Relaxed structures: Nb2O5

In Nb2O5, one Nb atom in 8 was replaced by Al or Ga. All runs used one cell of 28 atoms, in which the atoms and the lattice relaxed.

Al substituting for Nb in Nb2O5 (P-1), 1 in 8, spin-polarized, relaxed in r2SCAN:
28
Lattice="-6.3403 1.9 -3.9425 6.459 -1.8962 -3.9453 -0.0579 -7.589 3.9475" pbc="T T T"
O -1.787 0.008 -5.944
Nb -1.826 -3.783 -4.185
Nb 4.688 -1.903 -4.112
Nb -1.844 0.018 -4.141
O 2.432 -1.875 -4.008
O 0.039 -3.753 -3.9
O 4.095 -3.786 -3.947
O -2.335 -1.876 -3.925
O -4.007 0.042 -3.834
Nb 1.926 -3.846 -3.692
O 1.899 -7.587 -2.069
O 4.533 -5.683 -2.02
O -1.957 -3.803 -2.022
O -1.693 0.009 -1.973
O 1.962 -3.717 -1.91
O -4.496 -1.95 -1.912
Nb -1.917 -3.806 -0.24
O 0.008 -7.581 -0.012
O 4.044 -7.598 -0.005
Al -4.421 -5.689 -0.017
O -2.446 -5.7 -0.011
O 2.332 -5.719 -0.05
O -0.033 -3.831 -0.029
O -6.282 -5.7 0.055
O -4.089 -3.826 0.077
Nb 1.838 -3.734 0.249
Nb 1.873 -7.605 0.287
O 1.859 -7.613 2.076

Al substituting for Nb in Nb2O5 (P-1), 1 in 8, spin-polarized, relaxed in PBEsol (doubtful: it relaxed to a cell whose proportions differ from the given one's by over 8%):
28
Lattice="-6.3482 1.9062 -3.9216 6.4424 -1.9043 -3.8856 -0.0406 -7.5999 3.9054" pbc="T T T"
O -1.864 0.027 -5.89
Nb -1.831 -3.783 -4.116
Nb -1.858 0.024 -4.069
O 2.407 -1.893 -3.957
Nb 4.712 -1.913 -4.043
O 4.093 -3.802 -3.903
O -2.34 -1.874 -3.888
O 0.15 -7.605 -3.819
O 0.036 -3.754 -3.849
O -4.044 0.033 -3.819
Nb 1.924 -3.84 -3.683
O 1.954 -7.6 -2.005
O 4.539 -5.676 -1.987
O -1.961 -3.826 -2.006
O -1.718 0.007 -1.985
O 1.975 -3.736 -1.879
O -4.488 -1.957 -1.9
Nb -1.916 -3.813 -0.208
O 0.02 -7.58 -0.078
O 4.047 -7.609 -0.02
Al -4.444 -5.696 -0.013
O -2.462 -5.705 0.009
O 2.348 -5.719 -0.036
O -0.029 -3.866 -0.031
O -4.089 -3.822 0.06
Nb 1.893 -7.624 0.237
Nb 1.841 -3.75 0.217
O 1.864 -7.621 2.039

Ga substituting for Nb in Nb2O5 (P-1), 1 in 8, spin-polarized, relaxed in r2SCAN:
28
Lattice="-6.3983 1.9061 -3.9784 6.4834 -1.9052 -3.9261 -0.0403 -7.6153 3.9532" pbc="T T T"
O 0.103 -0.005 -7.883
O -1.856 -0.015 -5.973
Nb -1.847 -3.804 -4.196
Nb -1.873 0.017 -4.168
Nb 4.684 -1.908 -4.124
O -2.366 -1.904 -3.964
O 2.401 -1.887 -3.995
O 0.046 -0.006 -3.968
O 0.028 -3.805 -3.926
O 4.086 -3.799 -3.943
O -4.008 0.01 -3.869
Nb 1.924 -3.85 -3.7
O 1.977 -7.617 -1.961
O 4.579 -5.708 -2.002
O -1.928 -3.79 -2.034
O -1.792 0.003 -2.023
O 1.927 -3.743 -1.91
O -4.546 -1.963 -1.938
Nb -1.913 -3.814 -0.243
O 4.063 -7.62 0.03
Ga -4.518 -5.707 0.003
O -2.362 -5.712 -0.046
O 2.359 -5.734 -0.033
O -0.018 -3.791 -0.014
O -4.062 -3.811 0.065
Nb 1.887 -7.633 0.274
Nb 1.861 -3.762 0.252
O 1.875 -7.629 2.065

Ga substituting for Nb in Nb2O5 (P-1), 1 in 8, spin-polarized, relaxed in PBEsol (doubtful: it relaxed to a cell whose proportions differ from the given one's by over 8%):
28
Lattice="-6.4078 1.9086 -3.9385 6.4901 -1.9086 -3.8825 -0.0375 -7.6221 3.9106" pbc="T T T"
O 0.085 -0.002 -7.763
O -1.911 -0.005 -5.907
Nb -1.845 -3.802 -4.116
Nb 4.691 -1.914 -4.052
Nb -1.871 0.021 -4.084
O 2.399 -1.9 -3.955
O 0.033 -3.811 -3.873
O 4.095 -3.81 -3.903
O -2.361 -1.903 -3.913
O -4.024 0.005 -3.834
Nb 1.93 -3.854 -3.698
O 4.587 -5.697 -1.978
O -1.946 -3.812 -2.011
O -1.803 -0.009 -2.006
O 1.985 -7.627 -1.933
O 1.958 -3.751 -1.888
O -4.535 -1.971 -1.918
Nb -1.91 -3.819 -0.203
O 0.011 -7.62 -0.059
O 4.064 -7.624 0.008
Ga -4.545 -5.713 0.002
O -2.355 -5.715 -0.02
O 2.371 -5.729 -0.034
O -0.012 -3.797 -0.021
O -4.064 -3.812 0.061
Nb 1.897 -7.639 0.215
Nb 1.867 -3.765 0.21
O 1.877 -7.633 2.02
